Relaxed structures: CaYNO

In CaYNO, every Ca atom was replaced by Mg, Sr or Ba. Each began in the structure of CaYNO, and the atoms and the lattice relaxed within its symmetry.

CaYNO (P4/mmm), relaxed in WC (GPAW):
{"group": "P4/mmm", "cell": {"a": 3.403, "c": 4.828}, "sites": [["Ca", "1a", 0, 0, 0], ["N", "1b", 0, 0, 0.5], ["O", "1c", 0.5, 0.5, 0], ["Y", "1d", 0.5, 0.5, 0.5]]}

CaYNO (P4/mmm), relaxed in SCAN (VASP):
{"group": "P4/mmm", "cell": {"a": 3.424, "c": 4.863}, "sites": [["Ca", "1a", 0, 0, 0], ["N", "1b", 0, 0, 0.5], ["O", "1c", 0.5, 0.5, 0], ["Y", "1d", 0.5, 0.5, 0.5]]}

CaYNO (P4/mmm), relaxed in LDA (SIESTA):
{"group": "P4/mmm", "cell": {"a": 3.378, "c": 4.788}, "sites": [["Ca", "1a", 0, 0, 0], ["N", "1b", 0, 0, 0.5], ["O", "1c", 0.5, 0.5, 0], ["Y", "1d", 0.5, 0.5, 0.5]]}

MgYNO (P4/mmm), relaxed in WC (GPAW):
{"group": "P4/mmm", "cell": {"a": 3.335, "c": 4.499}, "sites": [["Mg", "1a", 0, 0, 0], ["N", "1b", 0, 0, 0.5], ["O", "1c", 0.5, 0.5, 0], ["Y", "1d", 0.5, 0.5, 0.5]]}

MgYNO (P4/mmm), relaxed in SCAN (VASP):
{"group": "P4/mmm", "cell": {"a": 3.348, "c": 4.508}, "sites": [["Mg", "1a", 0, 0, 0], ["N", "1b", 0, 0, 0.5], ["O", "1c", 0.5, 0.5, 0], ["Y", "1d", 0.5, 0.5, 0.5]]}

MgYNO (P4/mmm), relaxed in LDA (SIESTA):
{"group": "P4/mmm", "cell": {"a": 3.313, "c": 4.483}, "sites": [["Mg", "1a", 0, 0, 0], ["N", "1b", 0, 0, 0.5], ["O", "1c", 0.5, 0.5, 0], ["Y", "1d", 0.5, 0.5, 0.5]]}

SrYNO (P4/mmm), unstable to distortion according to a learned potential, relaxed in WC (GPAW):
{"group": "P4/mmm", "cell": {"a": 3.492, "c": 5.089}, "sites": [["N", "1b", 0, 0, 0.5], ["O", "1c", 0.5, 0.5, 0], ["Sr", "1a", 0, 0, 0], ["Y", "1d", 0.5, 0.5, 0.5]]}

SrYNO (P4/mmm), unstable to distortion according to a learned potential, relaxed in SCAN (VASP):
{"group": "P4/mmm", "cell": {"a": 3.513, "c": 5.132}, "sites": [["N", "1b", 0, 0, 0.5], ["O", "1c", 0.5, 0.5, 0], ["Sr", "1a", 0, 0, 0], ["Y", "1d", 0.5, 0.5, 0.5]]}

SrYNO (P4/mmm), unstable to distortion according to a learned potential, relaxed in LDA (SIESTA):
{"group": "P4/mmm", "cell": {"a": 3.471, "c": 5.043}, "sites": [["N", "1b", 0, 0, 0.5], ["O", "1c", 0.5, 0.5, 0], ["Sr", "1a", 0, 0, 0], ["Y", "1d", 0.5, 0.5, 0.5]]}

BaYNO (P4/mmm), unstable to distortion according to a learned potential, relaxed in PBEsol (Quantum ESPRESSO):
{"group": "P4/mmm", "cell": {"a": 3.62, "c": 5.424}, "sites": [["Ba", "1a", 0, 0, 0], ["N", "1b", 0, 0, 0.5], ["O", "1c", 0.5, 0.5, 0], ["Y", "1d", 0.5, 0.5, 0.5]]}

BaYNO (P4/mmm), unstable to distortion according to a learned potential, relaxed in WC (GPAW):
{"group": "P4/mmm", "cell": {"a": 3.623, "c": 5.416}, "sites": [["Ba", "1a", 0, 0, 0], ["N", "1b", 0, 0, 0.5], ["O", "1c", 0.5, 0.5, 0], ["Y", "1d", 0.5, 0.5, 0.5]]}

BaYNO (P4/mmm), unstable to distortion according to a learned potential, relaxed in SCAN (VASP):
{"group": "P4/mmm", "cell": {"a": 3.628, "c": 5.474}, "sites": [["Ba", "1a", 0, 0, 0], ["N", "1b", 0, 0, 0.5], ["O", "1c", 0.5, 0.5, 0], ["Y", "1d", 0.5, 0.5, 0.5]]}

BaYNO (P4/mmm), unstable to distortion according to a learned potential, relaxed in LDA (SIESTA):
{"group": "P4/mmm", "cell": {"a": 3.599, "c": 5.358}, "sites": [["Ba", "1a", 0, 0, 0], ["N", "1b", 0, 0, 0.5], ["O", "1c", 0.5, 0.5, 0], ["Y", "1d", 0.5, 0.5, 0.5]]}

SrYNO (P4/mmm), held on the lattice of CaYNO, relaxed in WC (GPAW):
{"group": "P4/mmm", "cell": {"a": 3.403, "c": 4.828}, "sites": [["N", "1b", 0, 0, 0.5], ["O", "1c", 0.5, 0.5, 0], ["Sr", "1a", 0, 0, 0], ["Y", "1d", 0.5, 0.5, 0.5]]}

SrYNO (P4/mmm), held on the lattice of CaYNO, relaxed in SCAN (VASP):
{"group": "P4/mmm", "cell": {"a": 3.425, "c": 4.863}, "sites": [["N", "1b", 0, 0, 0.5], ["O", "1c", 0.5, 0.5, 0], ["Sr", "1a", 0, 0, 0], ["Y", "1d", 0.5, 0.5, 0.5]]}

SrYNO (P4/mmm), held on the lattice of CaYNO, relaxed in LDA (SIESTA):
{"group": "P4/mmm", "cell": {"a": 3.378, "c": 4.788}, "sites": [["N", "1b", 0, 0, 0.5], ["O", "1c", 0.5, 0.5, 0], ["Sr", "1a", 0, 0, 0], ["Y", "1d", 0.5, 0.5, 0.5]]}
